Relaxed structures: TlF

In TlF, every Tl atom was replaced by Ag, In or Cs. Each began in the structure of TlF, and the atoms and the lattice relaxed within its symmetry.

TlF (Fm-3m), unstable to distortion according to a learned potential, relaxed in r2SCAN (VASP):
{"group": "Fm-3m", "cell": {"a": 5.56}, "sites": [["F", "4b", 0, 0, 0.5], ["Tl", "4a", 0, 0, 0]]}

TlF (Fm-3m), unstable to distortion according to a learned potential, relaxed in LDA (GPAW):
{"group": "Fm-3m", "cell": {"a": 5.396}, "sites": [["F", "4b", 0, 0, 0.5], ["Tl", "4a", 0, 0, 0]]}

TlF (Fm-3m), unstable to distortion according to a learned potential, relaxed in SCAN (GPAW):
{"group": "Fm-3m", "cell": {"a": 5.538}, "sites": [["F", "4b", 0, 0, 0.5], ["Tl", "4a", 0, 0, 0]]}

AgF (Fm-3m), unstable to distortion according to a learned potential, relaxed in SCAN (GPAW):
{"group": "Fm-3m", "cell": {"a": 4.915}, "sites": [["Ag", "4a", 0, 0, 0], ["F", "4b", 0, 0, 0.5]]}

InF (Fm-3m), unstable to distortion according to a learned potential, relaxed in r2SCAN (VASP):
{"group": "Fm-3m", "cell": {"a": 5.48}, "sites": [["F", "4b", 0, 0, 0.5], ["In", "4a", 0, 0, 0]]}

InF (Fm-3m), unstable to distortion according to a learned potential, relaxed in PBEsol (VASP):
{"group": "Fm-3m", "cell": {"a": 5.424}, "sites": [["F", "4b", 0, 0, 0.5], ["In", "4a", 0, 0, 0]]}

InF (Fm-3m), unstable to distortion according to a learned potential, relaxed in LDA (GPAW):
{"group": "Fm-3m", "cell": {"a": 5.316}, "sites": [["F", "4b", 0, 0, 0.5], ["In", "4a", 0, 0, 0]]}

InF (Fm-3m), unstable to distortion according to a learned potential, relaxed in SCAN (GPAW):
{"group": "Fm-3m", "cell": {"a": 5.462}, "sites": [["F", "4b", 0, 0, 0.5], ["In", "4a", 0, 0, 0]]}

CsF (Fm-3m), relaxed in SCAN (GPAW):
{"group": "Fm-3m", "cell": {"a": 6.01}, "sites": [["Cs", "4a", 0, 0, 0], ["F", "4b", 0, 0, 0.5]]}

CsF (Fm-3m), held on the lattice of TlF, relaxed in r2SCAN (VASP):
{"group": "Fm-3m", "cell": {"a": 5.56}, "sites": [["Cs", "4a", 0, 0, 0], ["F", "4b", 0, 0, 0.5]]}

CsF (Fm-3m), held on the lattice of TlF, relaxed in PBEsol (VASP):
{"group": "Fm-3m", "cell": {"a": 5.518}, "sites": [["Cs", "4a", 0, 0, 0], ["F", "4b", 0, 0, 0.5]]}

CsF (Fm-3m), held on the lattice of TlF, relaxed in LDA (GPAW):
{"group": "Fm-3m", "cell": {"a": 5.396}, "sites": [["Cs", "4a", 0, 0, 0], ["F", "4b", 0, 0, 0.5]]}

CsF (Fm-3m), held on the lattice of TlF, relaxed in SCAN (GPAW):
{"group": "Fm-3m", "cell": {"a": 5.538}, "sites": [["Cs", "4a", 0, 0, 0], ["F", "4b", 0, 0, 0.5]]}
